Mn3SnP (R-3m)

Mn3SnP was built from Mn3SnN (Pm-3m) by replacing N by P.

The geometry is from PBE (420 eV cutoff) under symmetry constraints. Single-point runs followed with r2SCAN.

Computing times, on virtual CPUs of a shared Intel Xeon (Granite Rapids) server
Method | k-points | One run
PBE | 7×7×7 | 2.7 min on 2 CPUs
r2SCAN | 7×7×7 | 3.3 min on 2 CPUs
One run is the wall time to compute the 10-atom cell from scratch, at fixed geometry with those k-points, plus any analysis of its bands, orbitals and charges, which differs between methods.

A machine-learned potential finds that this structure, once disturbed, distorts and gains at least 149 meV per atom. The formation energy's elemental references include antiferromagnetic fcc Mn and orthorhombic P. The density of states is a broadened average over interpolated bands, and can be 20% or more from the value at the Fermi level itself. Bulk Mn3SnP was computed with one antiparallel order, which can lower its symmetry. At its relaxed geometry under PBE, the parallel order ends about 115 meV per magnetic atom higher, and no other order was tried. A review of the runs doubts the formation energy from r2SCAN, as the result may owe much to the strain of another method's geometry.

The crystal is trigonal, R-3m (No. 166, hexagonal axes), with a = 5.840 Å, c = 8.458 Å. Its sites are P 3b (0, 0, 1/2); Mn 9e (0, 1/2, 0); Sn 3a (0, 0, 0).

In PBE it is unstable against its elements.

Property | PBE | r2SCAN
Formation energy (eV/atom) | 0.028 | n/a
Volume per atom (Å³) | 16.65 | n/a
Density of states within 0.4 eV of E_F (states/eV per atom) | 0.58 | 0.45

It has no band gap in PBE, and the states at the Fermi level are mainly Mn d. The machine-learned potential MACE-MPA-0 has no result, as it relaxes the crystal to another structure.